Relaxed structures: Ru5Co

In Ru5Co, every Co atom was replaced by Ni, Mo or Rh. Each began in the structure of Ru5Co, and the atoms and the lattice relaxed within its symmetry.

Ru5Co (P-3m1), spin-polarized, relaxed in r2SCAN (VASP) (doubtful):
{"group": "P-3m1", "cell": {"a": 2.689, "c": 25.152}, "sites": [["Co", "2d", "1/3", "2/3", 0.1227], ["Ru", "2d", "1/3", "2/3", 0.2875], ["Ru", "2d", "1/3", "2/3", 0.4577], ["Ru", "2d", "1/3", "2/3", 0.6273], ["Ru", "2d", "1/3", "2/3", 0.7961], ["Ru", "2d", "1/3", "2/3", 0.9587]]}

Ru5Co (P-3m1), spin-polarized, relaxed in WC (SIESTA):
{"group": "P-3m1", "cell": {"a": 2.684, "c": 25.092}, "sites": [["Co", "2d", "1/3", "2/3", 0.1221], ["Ru", "2d", "1/3", "2/3", 0.2867], ["Ru", "2d", "1/3", "2/3", 0.4574], ["Ru", "2d", "1/3", "2/3", 0.6279], ["Ru", "2d", "1/3", "2/3", 0.7978], ["Ru", "2d", "1/3", "2/3", 0.9581]]}

Ru5Ni (P-3m1), relaxed in PBEsol (VASP):
{"group": "P-3m1", "cell": {"a": 2.678, "c": 24.976}, "sites": [["Ni", "2d", "1/3", "2/3", 0.1223], ["Ru", "2d", "1/3", "2/3", 0.287], ["Ru", "2d", "1/3", "2/3", 0.4575], ["Ru", "2d", "1/3", "2/3", 0.6277], ["Ru", "2d", "1/3", "2/3", 0.7965], ["Ru", "2d", "1/3", "2/3", 0.9589]]}

Ru5Ni (P-3m1), relaxed in r2SCAN (VASP):
{"group": "P-3m1", "cell": {"a": 2.692, "c": 25.053}, "sites": [["Ni", "2d", "1/3", "2/3", 0.1222], ["Ru", "2d", "1/3", "2/3", 0.2868], ["Ru", "2d", "1/3", "2/3", 0.4575], ["Ru", "2d", "1/3", "2/3", 0.6277], ["Ru", "2d", "1/3", "2/3", 0.7966], ["Ru", "2d", "1/3", "2/3", 0.959]]}

Ru5Ni (P-3m1), relaxed in WC (SIESTA):
{"group": "P-3m1", "cell": {"a": 2.688, "c": 25.092}, "sites": [["Ni", "2d", "1/3", "2/3", 0.1222], ["Ru", "2d", "1/3", "2/3", 0.2868], ["Ru", "2d", "1/3", "2/3", 0.4575], ["Ru", "2d", "1/3", "2/3", 0.6278], ["Ru", "2d", "1/3", "2/3", 0.7968], ["Ru", "2d", "1/3", "2/3", 0.9588]]}

Ru5Mo (P-3m1), relaxed in PBE (Quantum ESPRESSO):
{"group": "P-3m1", "cell": {"a": 2.738, "c": 26.1}, "sites": [["Mo", "2d", "1/3", "2/3", 0.1266], ["Ru", "2d", "1/3", "2/3", 0.2954], ["Ru", "2d", "1/3", "2/3", 0.4588], ["Ru", "2d", "1/3", "2/3", 0.6231], ["Ru", "2d", "1/3", "2/3", 0.7871], ["Ru", "2d", "1/3", "2/3", 0.958]]}

Ru5Mo (P-3m1), relaxed in PBEsol (VASP):
{"group": "P-3m1", "cell": {"a": 2.707, "c": 25.823}, "sites": [["Mo", "2d", "1/3", "2/3", 0.1266], ["Ru", "2d", "1/3", "2/3", 0.2955], ["Ru", "2d", "1/3", "2/3", 0.4588], ["Ru", "2d", "1/3", "2/3", 0.623], ["Ru", "2d", "1/3", "2/3", 0.7869], ["Ru", "2d", "1/3", "2/3", 0.9582]]}

Ru5Mo (P-3m1), relaxed in WC (SIESTA):
{"group": "P-3m1", "cell": {"a": 2.718, "c": 25.931}, "sites": [["Mo", "2d", "1/3", "2/3", 0.1266], ["Ru", "2d", "1/3", "2/3", 0.2953], ["Ru", "2d", "1/3", "2/3", 0.4589], ["Ru", "2d", "1/3", "2/3", 0.6231], ["Ru", "2d", "1/3", "2/3", 0.7872], ["Ru", "2d", "1/3", "2/3", 0.9583]]}

Ru5Rh (P-3m1), relaxed in PBE (Quantum ESPRESSO):
{"group": "P-3m1", "cell": {"a": 2.725, "c": 25.815}, "sites": [["Rh", "2d", "1/3", "2/3", 0.1254], ["Ru", "2d", "1/3", "2/3", 0.2923], ["Ru", "2d", "1/3", "2/3", 0.4585], ["Ru", "2d", "1/3", "2/3", 0.6246], ["Ru", "2d", "1/3", "2/3", 0.7895], ["Ru", "2d", "1/3", "2/3", 0.9596]]}

Ru5Rh (P-3m1), relaxed in PBEsol (VASP):
{"group": "P-3m1", "cell": {"a": 2.692, "c": 25.513}, "sites": [["Rh", "2d", "1/3", "2/3", 0.1253], ["Ru", "2d", "1/3", "2/3", 0.2922], ["Ru", "2d", "1/3", "2/3", 0.4584], ["Ru", "2d", "1/3", "2/3", 0.6246], ["Ru", "2d", "1/3", "2/3", 0.7897], ["Ru", "2d", "1/3", "2/3", 0.9595]]}

Ru5Rh (P-3m1), relaxed in WC (SIESTA):
{"group": "P-3m1", "cell": {"a": 2.703, "c": 25.638}, "sites": [["Rh", "2d", "1/3", "2/3", 0.1252], ["Ru", "2d", "1/3", "2/3", 0.2921], ["Ru", "2d", "1/3", "2/3", 0.4585], ["Ru", "2d", "1/3", "2/3", 0.6247], ["Ru", "2d", "1/3", "2/3", 0.7899], ["Ru", "2d", "1/3", "2/3", 0.9595]]}

Ru5Mo (P-3m1), held on the lattice of Ru5Co, relaxed in PBE (Quantum ESPRESSO):
{"group": "P-3m1", "cell": {"a": 2.706, "c": 25.289}, "sites": [["Mo", "2d", "1/3", "2/3", 0.1264], ["Ru", "2d", "1/3", "2/3", 0.295], ["Ru", "2d", "1/3", "2/3", 0.4587], ["Ru", "2d", "1/3", "2/3", 0.6233], ["Ru", "2d", "1/3", "2/3", 0.7878], ["Ru", "2d", "1/3", "2/3", 0.9581]]}

Ru5Mo (P-3m1), held on the lattice of Ru5Co, relaxed in PBEsol (VASP):
{"group": "P-3m1", "cell": {"a": 2.673, "c": 24.963}, "sites": [["Mo", "2d", "1/3", "2/3", 0.1265], ["Ru", "2d", "1/3", "2/3", 0.2951], ["Ru", "2d", "1/3", "2/3", 0.4587], ["Ru", "2d", "1/3", "2/3", 0.6233], ["Ru", "2d", "1/3", "2/3", 0.7877], ["Ru", "2d", "1/3", "2/3", 0.9582]]}

Ru5Mo (P-3m1), held on the lattice of Ru5Co, relaxed in WC (SIESTA):
{"group": "P-3m1", "cell": {"a": 2.684, "c": 25.091}, "sites": [["Mo", "2d", "1/3", "2/3", 0.1265], ["Ru", "2d", "1/3", "2/3", 0.2949], ["Ru", "2d", "1/3", "2/3", 0.4588], ["Ru", "2d", "1/3", "2/3", 0.6234], ["Ru", "2d", "1/3", "2/3", 0.7878], ["Ru", "2d", "1/3", "2/3", 0.9582]]}
